Relaxed structures from a DFT study of Er on Cu's site in Cu2O (Pn-3m)

They can include metastable forms and reference structures, such as a clean host or a free molecule. Learned potentials proposed many of the starting structures, and made any amorphous part.

A periodic cell (Cu35ErO18), relaxed in HSE06:
54
Lattice="0 -4.2466 -8.4931 -8.4931 0 4.2466 -4.2466 8.4931 0" pbc="T T T"
O -3.273 0.736 -7.315
Cu -4.145 -2.205 -6.498
Cu -6.305 4.19 -6.453
Cu -2.051 -0.129 -6.261
Cu -6.371 -0.002 -6.329
Cu -4.29 1.915 -6.337
O -5.192 -1.083 -5.393
O -5.371 3.037 -5.369
O -0.874 -1.061 -5.216
O -10.049 3.166 -5.175
Cu -8.652 4.196 -4.415
Cu -4.297 4.162 -4.398
Cu -2.031 -2.202 -4.339
Cu -4.17 -0.021 -4.28
Cu -6.391 2.062 -4.19
Cu -2.123 2.148 -4.194
Cu -6.21 -1.94 -4.101
Cu -8.49 0.192 -4.149
Cu -10.729 1.865 -4.065
O -7.379 5.133 -3.42
O -7.373 -3.154 -3.246
O -3.148 1.033 -3.15
O -7.382 1.073 -2.989
Cu -4.477 6.13 -2.257
Cu -8.37 6.218 -2.322
Cu -6.412 4.125 -2.222
Cu -8.405 -2.108 -2.142
Cu -6.232 -0.051 -2.089
Cu -2.112 -0.101 -2.117
Cu -4.294 2.057 -2.116
Cu -10.62 4.263 -2.106
Cu -8.486 2.128 -1.977
O -5.072 -1.184 -1.219
O -5.455 3.058 -1.076
O -9.558 3.24 -0.989
O -5.292 7.292 -1.045
Cu -3.963 -0.033 -0.196
Cu -1.951 2.28 -0.082
Cu -10.521 6.409 -0.09
Cu -4.359 4.062 0.003
Cu -8.491 4.302 0.086
Cu -6.391 6.319 0.087
Cu -8.407 0.007 0.2
Cu -6.447 2.081 0.209
O -11.775 5.344 0.814
O -2.91 1.1 0.901
O -7.503 5.368 1.224
Cu -5.71 0.029 1.462
O -7.548 1.081 1.481
Cu -10.748 4.435 2.017
Cu -8.592 2.474 2.128
Cu -8.727 6.476 2.172
O -9.62 3.592 3.175
Er -7.773 0.004 3.452

A periodic cell (Cu35ErO18, charge +2), relaxed in DD-RSH-CAM:
54
Lattice="0 -4.2466 -8.4931 -8.4931 0 4.2466 -4.2466 8.4931 0" pbc="T T T"
Er -4.246 3.443 -7.703
O -3.252 1.404 -7.502
Cu -2.149 0.195 -6.513
Cu -4.312 -2.066 -6.378
Cu -6.379 -0.049 -6.312
Cu -6.579 4.363 -6.35
Cu -4.245 1.432 -5.712
O -5.225 3.243 -5.655
O -1.153 -0.954 -5.437
O -9.428 3.294 -5.392
O -5.33 -1.078 -5.204
Cu -6.314 2.259 -4.428
Cu -4.252 4.235 -4.372
Cu -2.117 -2.053 -4.306
Cu -8.441 0.079 -4.265
Cu -10.367 2.109 -4.34
Cu -8.405 4.323 -4.26
Cu -6.42 -2.166 -4.182
Cu -2.131 2.069 -4.202
Cu -4.27 -0.155 -4.023
O -7.334 1.187 -3.291
O -7.348 5.359 -3.17
O -7.437 -3.246 -3.087
O -3.211 1.041 -3.121
Cu -8.513 -2.048 -2.152
Cu -6.388 0.052 -2.166
Cu -8.429 2.144 -2.165
Cu -4.299 6.35 -2.174
Cu -2.107 -0.006 -2.065
Cu -4.267 2.141 -2.072
Cu -6.325 4.249 -2.11
Cu -8.493 6.355 -2.115
Cu -10.439 4.369 -1.997
O -5.382 -1.095 -1.108
O -9.539 3.088 -1.038
O -5.303 3.209 -0.991
O -5.323 7.376 -1.008
Cu -6.545 6.248 -0.155
Cu -8.556 0.023 -0.055
Cu -4.342 0.018 -0.059
Cu -6.403 2.117 0.029
Cu -2.16 2.194 -0.007
Cu -8.49 4.14 0.047
Cu -4.247 4.366 0.009
Cu -10.672 6.35 -0.01
O -3.304 1.152 0.977
O -11.725 5.258 1.037
O -7.5 1.041 1.069
O -7.431 5.226 1.085
Cu -6.371 0.021 2.089
Cu -10.63 4.247 2.126
Cu -8.448 6.393 2.061
Cu -8.519 2.117 2.165
O -9.54 3.238 3.224

A periodic cell (Cu35ErO18, charge +1, net moment 1 μB), relaxed in DD-RSH-CAM:
54
Lattice="0 -4.2466 -8.4931 -8.4931 0 4.2466 -4.2466 8.4931 0" pbc="T T T"
O -3.296 0.84 -7.334
Cu -4.178 -2.123 -6.443
Cu -4.294 2.017 -6.358
Cu -6.324 4.247 -6.442
Cu -2.103 -0.071 -6.271
Cu -6.406 0.054 -6.323
O -5.232 -1.017 -5.38
O -5.35 3.131 -5.365
O -0.947 -1.032 -5.223
O -10.027 3.247 -5.177
Cu -4.279 4.232 -4.361
Cu -2.087 -2.158 -4.309
Cu -4.215 0.055 -4.265
Cu -8.673 4.223 -4.297
Cu -8.524 0.174 -4.178
Cu -6.404 2.143 -4.227
Cu -2.155 2.195 -4.194
Cu -6.265 -1.889 -4.119
Cu -10.7 1.906 -4.095
O -7.436 5.226 -3.332
O -7.405 -3.106 -3.248
O -7.438 1.14 -3.075
O -3.188 1.103 -3.138
Cu -6.452 4.18 -2.185
Cu -4.473 6.185 -2.244
Cu -8.423 6.317 -2.248
Cu -8.452 -2.072 -2.136
Cu -6.313 0.048 -2.111
Cu -2.163 -0.043 -2.106
Cu -4.327 2.139 -2.111
Cu -10.651 4.328 -2.081
Cu -8.522 2.179 -2.025
O -5.17 -1.071 -1.189
O -5.315 7.349 -1.058
O -5.492 3.11 -1.05
O -9.585 3.263 -1.004
Cu -4.074 0.029 -0.153
Cu -2.078 2.277 -0.051
Cu -10.564 6.445 -0.1
Cu -4.387 4.133 0.007
Cu -8.542 4.328 0.083
Cu -6.415 6.372 0.087
Cu -8.478 0.034 0.193
Cu -6.504 2.097 0.214
O -11.744 5.388 0.872
O -3.039 1.115 0.958
O -7.533 5.386 1.201
Cu -5.731 0.057 1.511
O -7.583 1.048 1.501
Cu -10.742 4.419 2.046
Cu -8.625 2.45 2.128
Cu -8.731 6.451 2.234
O -9.666 3.517 3.208
Er -7.795 0.025 3.485

A periodic cell (Cu35ErO18), relaxed in DD-RSH-CAM:
54
Lattice="0 -4.2466 -8.4931 -8.4931 0 4.2466 -4.2466 8.4931 0" pbc="T T T"
O -3.266 0.755 -7.311
Cu -4.136 -2.171 -6.475
Cu -6.296 4.191 -6.461
Cu -2.059 -0.129 -6.26
Cu -6.367 0.01 -6.332
Cu -4.284 1.932 -6.343
O -5.2 -1.064 -5.382
O -5.364 3.042 -5.374
O -0.887 -1.075 -5.229
O -10.04 3.178 -5.184
Cu -8.648 4.191 -4.377
Cu -4.292 4.151 -4.395
Cu -2.037 -2.204 -4.334
Cu -4.174 -0.006 -4.275
Cu -8.491 0.174 -4.154
Cu -6.393 2.073 -4.2
Cu -6.22 -1.938 -4.101
Cu -10.717 1.86 -4.081
O -7.381 5.15 -3.389
O -7.374 -3.175 -3.252
O -3.155 1.045 -3.147
O -7.39 1.077 -3.012
Cu -4.456 6.131 -2.26
Cu -8.369 6.236 -2.296
Cu -8.42 -2.129 -2.151
Cu -6.41 4.131 -2.209
Cu -2.11 -0.092 -2.127
Cu -6.247 -0.033 -2.088
Cu -4.29 2.077 -2.115
Cu -10.613 4.253 -2.101
Cu -8.478 2.13 -1.988
O -5.093 -1.167 -1.211
O -5.441 3.075 -1.068
O -5.273 7.311 -1.059
O -9.547 3.226 -0.988
Cu -3.962 -0.031 -0.211
Cu -1.99 2.274 -0.068
Cu -10.532 6.377 -0.113
Cu -10.61 2.139 0.05
Cu -4.349 4.076 0.013
Cu -8.487 4.301 0.073
Cu -6.369 6.327 0.077
Cu -8.418 0 0.184
Cu -6.462 2.095 0.202
O -11.766 5.317 0.818
O -2.951 1.09 0.918
O -7.492 5.362 1.198
Cu -5.706 0.022 1.454
O -7.55 1.061 1.481
Cu -10.741 4.412 2.02
Cu -8.595 2.462 2.135
Cu -8.718 6.439 2.19
O -9.629 3.568 3.19
Er -7.764 0.002 3.449

A periodic cell (Cu35ErO18, charge +2), relaxed in HSE06:
54
Lattice="0 -4.2466 -8.4931 -8.4931 0 4.2466 -4.2466 8.4931 0" pbc="T T T"
O -3.224 0.892 -7.385
Cu -4.215 -2.128 -6.405
Cu -4.247 2.028 -6.368
Cu -6.359 4.221 -6.391
Cu -2.09 -0.06 -6.287
Cu -6.415 0.058 -6.336
O -5.264 -1.017 -5.359
O -5.311 3.129 -5.358
O -9.903 3.267 -5.253
O -0.963 -1.058 -5.232
Cu -2.081 -2.172 -4.268
Cu -4.198 0.023 -4.256
Cu -8.611 4.221 -4.271
Cu -4.253 4.219 -4.317
Cu -8.511 0.087 -4.177
Cu -10.58 1.903 -4.157
Cu -6.384 2.14 -4.231
Cu -2.13 2.142 -4.189
Cu -6.263 -1.918 -4.102
O -7.42 5.223 -3.267
O -7.392 -3.138 -3.238
O -7.432 1.116 -3.11
O -3.172 1.062 -3.12
Cu -4.451 6.147 -2.217
Cu -8.44 6.314 -2.186
Cu -8.437 -2.101 -2.119
Cu -2.128 -0.08 -2.114
Cu -6.336 0.028 -2.114
Cu -4.311 2.095 -2.079
Cu -6.431 4.156 -2.13
Cu -10.616 4.299 -2.089
Cu -8.514 2.155 -2.047
O -5.223 -1.072 -1.127
O -5.461 3.069 -0.994
O -9.572 3.23 -1.002
O -5.284 7.344 -1.047
Cu -4.043 -0.014 -0.18
Cu -10.576 6.402 -0.05
Cu -2.118 2.181 -0.006
Cu -4.352 4.138 0.027
Cu -8.523 4.302 0.074
Cu -6.404 6.358 0.058
Cu -8.458 -0.006 0.158
Cu -6.501 2.08 0.192
O -3.135 1.053 1.022
O -11.693 5.329 0.957
O -7.538 5.408 1.18
O -7.476 0.988 1.419
Cu -5.708 0.004 1.459
Cu -8.556 2.379 2.068
Cu -10.694 4.317 2.114
Cu -8.677 6.437 2.242
O -9.613 3.336 3.227
Er -7.715 -0.013 3.451

A periodic cell (Cu35ErO18, charge +1, net moment 1 μB), relaxed in DD-RSH-CAM:
54
Lattice="0 -4.2466 -8.4931 -8.4931 0 4.2466 -4.2466 8.4931 0" pbc="T T T"
Er -4.219 3.44 -7.731
O -3.209 1.456 -7.611
Cu -2.17 0.212 -6.515
Cu -4.311 -2.068 -6.37
Cu -6.567 4.426 -6.43
Cu -6.311 -0.06 -6.292
Cu -4.209 1.49 -5.749
O -5.239 3.323 -5.744
O -9.332 3.281 -5.456
O -1.122 -0.953 -5.444
O -5.321 -1.14 -5.16
Cu -10.338 2.139 -4.425
Cu -6.25 2.235 -4.442
Cu -4.243 4.227 -4.42
Cu -2.088 -2.05 -4.317
Cu -8.417 0.069 -4.278
Cu -8.35 4.311 -4.296
Cu -6.405 -2.21 -4.171
Cu -2.122 2.047 -4.202
Cu -4.239 -0.125 -4.037
O -7.33 1.168 -3.284
O -7.319 5.351 -3.191
O -7.414 -3.253 -3.07
O -3.167 1.034 -3.053
Cu -8.493 -2.043 -2.159
Cu -6.372 0.023 -2.179
Cu -8.416 2.125 -2.168
Cu -4.259 6.334 -2.225
Cu -4.244 2.15 -2.066
Cu -6.301 4.237 -2.141
Cu -8.461 6.352 -2.143
Cu -2.069 -0.018 -2.05
Cu -10.393 4.359 -2.006
O -5.354 -1.116 -1.121
O -5.281 7.349 -1.054
O -9.507 3.071 -1.032
O -5.294 3.21 -1.006
Cu -6.523 6.218 -0.213
Cu -8.535 0.011 -0.053
Cu -4.319 0.016 -0.094
Cu -6.38 2.116 0.026
Cu -2.152 2.219 -0.033
Cu -8.443 4.107 0.037
Cu -4.229 4.38 -0.013
Cu -10.634 6.327 -0.031
O -3.336 1.204 0.928
O -11.69 5.23 1.007
O -7.458 1.013 1.064
O -7.368 5.178 1.053
Cu -8.365 6.353 2.031
Cu -6.306 0.01 2.071
Cu -8.475 2.104 2.146
Cu -10.589 4.223 2.092
O -9.497 3.224 3.201
